Crystal record: Gd2MnCo2 (Immm)

Gd2MnCo2 was built from Y2MnCo2 (Immm) by replacing Y by Gd.

How was it computed?
The geometry is from PBEsol (420 eV cutoff) under symmetry constraints. Values from the hybrid HISS and the machine-learned potential MACE-MPA-0 follow a separate relaxation.

Computing times, on virtual CPUs of a shared AMD EPYC server
Method | k-points | One run
PBEsol | 11×11×11 | 3.5 min on 1 CPU
r2SCAN | 11×11×11 | 1.8 min on 2 CPUs
HISS | 9×9×9 | 80 s on 16 CPUs
MACE-MPA-0 | n/a | under 1 s on 1 CPU
PBEsol+DMFT (w2dynamics) | 10×10×10 | not given
One run is the wall time to compute the 5-atom cell from scratch, at fixed geometry with those k-points, plus any analysis of its bands, orbitals and charges, which differs between methods. DMFT's k-points and times are for primitive cells, which can have fewer atoms, and one run covers its bands and all the iterations of its loop.

The formation energy's elemental references include antiferromagnetic fcc Mn. PBEsol: Without U the 4f levels lie too near the Fermi level. HISS: An open 4f shell can settle in one of several states, which need not be the lowest. HISS tends to make a metal's bands too wide and its moments too large, so a GGA is often nearer to measurement. HISS is a doubly range-separated hybrid on PBE, with exact exchange only at middle range. Bulk Gd2MnCo2 was computed with parallel spins. At its relaxed geometry under PBEsol, the lower of two antiparallel starts ends about 70 meV per magnetic atom lower, so the moment, gap and stability given are not the ground state's.

What does the calculation predict?
Property | PBEsol | HISS | MACE-MPA-0
Formation energy (eV/atom) | −0.076 | n/a | −0.144
Spin moment per atom (μB) | 3.39 | 4.67 | n/a
Volume per atom (Å³) | 17.13 | n/a | 18.55
Bulk modulus (GPa) | 95 | n/a | 75

It has no band gap in PBEsol, and the states at the Fermi level are mainly Co d and Mn d. It has none in HISS either. Dynamical mean-field theory (PBEsol+DMFT in w2dynamics; U = 7.3 eV and J = 0.88 eV on Co d; U = 6 eV and J = 0.76 eV on Mn d; no 4f states) describes the paramagnet at 600 K. Such results depend on U and J. The paramagnet is a bad metal, in which d electrons of Mn scatter too strongly to form quasiparticles, so it has no mass enhancement. It has unscreened d moments of up to 2.7 μB.

What is known of its stability?
At 0 K, PBEsol finds no imaginary vibration at the zone centre.

Where are the atoms?
The crystal is orthorhombic (Immm). Its primitive cell in POSCAR format:
Gd2MnCo2
1.0
-1.9475 2.6073 4.2181
1.9475 -2.6073 4.2181
1.9475 2.6073 -4.2181
Mn Co Gd
1 2 2
Direct
0 0.5 0.5
0.2519 0 0.2519
0.7481 0 0.7481
0.3018 0.3018 0
0.6982 0.6982 0